Relaxed structures: MoO3

A uniaxial stress strained MoO3 along [001]. Positive strain is tensile. The atoms and the rest of the lattice relaxed, so that the only stress is the imposed one.

MoO3 (P21/m), relaxed in optB88-vdW (CP2K):
{"group": "P2_1/m", "cell": {"a": 3.937, "b": 3.712, "c": 7.093, "beta": 103.46}, "sites": [["Mo", "2e", 0.1641, 0.75, 0.2131], ["O", "2e", 0.0529, 0.25, 0.1348], ["O", "2e", 0.2295, 0.75, 0.4585], ["O", "2e", 0.4052, 0.25, 0.822]]}

MoO3 (P21/m), -1.5% uniaxial strain along [001], relaxed in r2SCAN+rVV10 (our DFT code):
{"group": "P2_1/m", "cell": {"a": 3.913, "b": 3.683, "c": 6.97, "beta": 103.56}, "sites": [["Mo", "2e", 0.1692, 0.75, 0.2116], ["O", "2e", 0.0574, 0.25, 0.1339], ["O", "2e", 0.229, 0.75, 0.4568], ["O", "2e", 0.4031, 0.25, 0.8211]]}

MoO3 (P21/m), -1.5% uniaxial strain along [001], relaxed in rVV10 (our DFT code):
{"group": "P2_1/m", "cell": {"a": 3.951, "b": 3.722, "c": 7.134, "beta": 103.35}, "sites": [["Mo", "2e", 0.1662, 0.75, 0.2121], ["O", "2e", 0.0569, 0.25, 0.1346], ["O", "2e", 0.2271, 0.75, 0.4547], ["O", "2e", 0.4044, 0.25, 0.821]]}

MoO3 (P21/m), -0.75% uniaxial strain along [001], relaxed in r2SCAN+rVV10 (our DFT code):
{"group": "P2_1/m", "cell": {"a": 3.909, "b": 3.68, "c": 7.023, "beta": 103.56}, "sites": [["Mo", "2e", 0.1681, 0.75, 0.2109], ["O", "2e", 0.0567, 0.25, 0.1332], ["O", "2e", 0.2282, 0.75, 0.4543], ["O", "2e", 0.4035, 0.25, 0.8216]]}

MoO3 (P21/m), -0.75% uniaxial strain along [001], relaxed in rVV10 (our DFT code):
{"group": "P2_1/m", "cell": {"a": 3.948, "b": 3.718, "c": 7.189, "beta": 103.37}, "sites": [["Mo", "2e", 0.1657, 0.75, 0.2114], ["O", "2e", 0.0564, 0.25, 0.1339], ["O", "2e", 0.2269, 0.75, 0.4522], ["O", "2e", 0.4044, 0.25, 0.8215]]}

MoO3 (P21/m), +0.75% uniaxial strain along [001], relaxed in r2SCAN+rVV10 (our DFT code):
{"group": "P2_1/m", "cell": {"a": 3.903, "b": 3.674, "c": 7.129, "beta": 103.57}, "sites": [["Mo", "2e", 0.1665, 0.75, 0.2095], ["O", "2e", 0.0556, 0.25, 0.1319], ["O", "2e", 0.2271, 0.75, 0.4491], ["O", "2e", 0.4042, 0.25, 0.8228]]}

MoO3 (P21/m), +0.75% uniaxial strain along [001], relaxed in rVV10 (our DFT code):
{"group": "P2_1/m", "cell": {"a": 3.941, "b": 3.712, "c": 7.297, "beta": 103.36}, "sites": [["Mo", "2e", 0.1639, 0.75, 0.2101], ["O", "2e", 0.0552, 0.25, 0.1328], ["O", "2e", 0.2256, 0.75, 0.4473], ["O", "2e", 0.4052, 0.25, 0.8226]]}

MoO3 (P21/m), +1.5% uniaxial strain along [001], relaxed in r2SCAN+rVV10 (our DFT code):
{"group": "P2_1/m", "cell": {"a": 3.9, "b": 3.671, "c": 7.182, "beta": 103.56}, "sites": [["Mo", "2e", 0.1657, 0.75, 0.2086], ["O", "2e", 0.0551, 0.25, 0.1313], ["O", "2e", 0.2264, 0.75, 0.4465], ["O", "2e", 0.4045, 0.25, 0.8235]]}

MoO3 (P21/m), +1.5% uniaxial strain along [001], relaxed in rVV10 (our DFT code):
{"group": "P2_1/m", "cell": {"a": 3.938, "b": 3.709, "c": 7.352, "beta": 103.36}, "sites": [["Mo", "2e", 0.1631, 0.75, 0.2094], ["O", "2e", 0.0547, 0.25, 0.1322], ["O", "2e", 0.225, 0.75, 0.4448], ["O", "2e", 0.4056, 0.25, 0.8232]]}

MoO3 (P21/m), +1.5% uniaxial strain along [001], relaxed in optB88-vdW (CP2K):
{"group": "P2_1/m", "cell": {"a": 3.937, "b": 3.702, "c": 7.201, "beta": 103.51}, "sites": [["Mo", "2e", 0.1626, 0.75, 0.2116], ["O", "2e", 0.0509, 0.25, 0.1322], ["O", "2e", 0.227, 0.75, 0.4532], ["O", "2e", 0.4059, 0.25, 0.8217]]}

MoO3 (P21/m), +1.5% uniaxial strain along [001], other dimensions held, relaxed in r2SCAN+rVV10 (our DFT code):
{"group": "P2_1/m", "cell": {"a": 3.909, "b": 3.677, "c": 7.182, "beta": 103.75}, "sites": [["Mo", "2e", 0.1667, 0.75, 0.2081], ["O", "2e", 0.0558, 0.25, 0.131], ["O", "2e", 0.2269, 0.75, 0.4461], ["O", "2e", 0.4044, 0.25, 0.8233]]}

MoO3 (P21/m), +1.5% uniaxial strain along [001], other dimensions held, relaxed in rVV10 (our DFT code):
{"group": "P2_1/m", "cell": {"a": 3.947, "b": 3.715, "c": 7.352, "beta": 103.56}, "sites": [["Mo", "2e", 0.164, 0.75, 0.2087], ["O", "2e", 0.0553, 0.25, 0.1318], ["O", "2e", 0.2256, 0.75, 0.4443], ["O", "2e", 0.4056, 0.25, 0.8231]]}
